Monoclinic KNaYScSe4 from first principles

This crystal was derived from K2YScTe4 (P2/m) by replacing 50% of the K by Na in an ordered pattern, then replacing Te by Se.

Structure relaxed by r2SCAN in our DFT code. Also run on that structure: the hybrid HSE06 (VASP). Relaxed separately: PBEsol (our DFT code) and the machine-learned potential PET-OMAD-S.

Computing times, on virtual CPUs of a shared AMD EPYC server
Method | k-points | One run
r2SCAN (our DFT code) | 3×6×3 | 49 s on 1 CPU
PBEsol (our DFT code) | 3×6×3 | 30 s on 1 CPU
r2SCAN+D3(BJ) (our DFT code) | 3×6×3 | 25 s on 1 CPU
HSE06 (VASP) | 2×3×2 | not given
HISS (our DFT code) | 2×3×2 | 56 s on 1 CPU
PET-OMAD-S | n/a | under 1 s on 1 CPU
One run is the wall time to compute the 8-atom cell from scratch, at fixed geometry with those k-points, plus any analysis of its bands, orbitals and charges, which differs between methods.

Property | r2SCAN | HSE06 | PBEsol | PET-OMAD-S
Band gap (eV) | 1.91 | 2.49 | 1.41 | n/a
Formation energy (eV/atom) | −1.915 | n/a | −1.649 | −1.650
Volume per atom (Å³) | 26.36 | n/a | 25.57 | 25.61
Mean static permittivity | 16.7 | n/a | 17.9 | n/a
Bulk modulus (GPa) | n/a | n/a | 42 | 41
Harmonic-mean hole mass (m_e) | 0.44 | n/a | 0.38 | n/a
Long-wavelength refractive index | 2.36 | n/a | 2.54 | n/a
Shear modulus (GPa) | n/a | n/a | 26 | 24
Debye temperature from elasticity (K) | n/a | n/a | 279 | 272
Highest TO phonon at Γ (cm⁻¹) | 250 | n/a | 248 | 245

In r2SCAN the valence edge is mainly Se p; the conduction edge is mainly Sc d.

At 0 K, r2SCAN finds no imaginary vibration at the zone centre.

The crystal is monoclinic (P2/m). Its primitive cell in fractional coordinates:
a, b, c = 7.059, 4.079, 7.699 Å; α, β, γ = 90°, 107.9°, 90°
Na 0 0 0
K 0.5 0.5 0
Sc 0.5 0 0.5
Y 0 0.5 0.5
Se 0.245 0 0.7101
Se 0.755 0 0.2899
Se 0.27 0.5 0.2908
Se 0.73 0.5 0.7092

K has 6 Se at 3.14 to 3.15 Å; Na has 6 Se at 3.19 to 3.22 Å; Y has 6 Se at 2.84 to 2.85 Å.